Relaxed structures: Fe2Pt2Ni3

Films of Fe2Pt2Ni3 with (100) faces were cut to different thicknesses. Each has the bulk's composition, and bare surfaces. Indices refer to the conventional cell of the ordered crystal (C2/m). The in-plane lattice was held at the bulk's, and all atoms relaxed.

The (100) surface of Fe2Pt2Ni3 (C2/m), 4.1 Å film, spin-polarized, relaxed in PBEsol (VASP):
7
Lattice="3.6183 0 0 0 5.7916 0 0 0 16.4254" pbc="T T F"
Ni 0 4.581 6.757
Fe 1.809 3.003 7.205
Pt 0 1.193 7.433
Ni 1.809 5.229 8.213
Pt 0 3.473 8.992
Fe 1.809 1.663 9.22
Ni 0 0.085 9.668

The (100) surface of Fe2Pt2Ni3 (C2/m), 8.1 Å film, spin-polarized, relaxed in PBEsol (VASP):
14
Lattice="3.6183 0 0 0 5.7916 0 0 0 20.4756" pbc="T T F"
Ni 0 4.609 6.673
Fe 1.809 2.997 7.118
Pt 0 1.16 7.536
Ni 1.809 5.213 8.24
Pt 0 3.494 8.879
Fe 1.809 1.676 9.304
Ni 0 0.039 9.882
Ni 1.809 4.064 10.593
Fe 0 2.427 11.171
Pt 1.809 0.609 11.596
Ni 0 4.681 12.235
Pt 1.809 2.944 12.939
Fe 0 1.107 13.358
Ni 1.809 5.286 13.803

The (100) surface of Fe2Pt2Ni3 (C2/m), 12.2 Å film, spin-polarized, relaxed in PBEsol (VASP):
21
Lattice="3.6183 0 0 0 5.7916 0 0 0 24.5259" pbc="T T F"
Ni 0 4.621 6.652
Fe 1.809 2.994 7.11
Pt 0 1.159 7.546
Ni 1.809 5.222 8.226
Pt 0 3.509 8.862
Fe 1.809 1.681 9.316
Ni 0 0.045 9.9
Ni 1.809 4.078 10.574
Fe 0 2.399 11.114
Pt 1.809 0.587 11.636
Ni 0 4.666 12.263
Pt 1.809 2.953 12.89
Fe 0 1.142 13.412
Ni 1.809 5.255 13.952
Ni 0 3.495 14.626
Fe 1.809 1.86 15.21
Pt 0 0.031 15.664
Ni 1.809 4.11 16.299
Pt 0 2.381 16.98
Fe 1.809 0.546 17.416
Ni 0 4.711 17.874
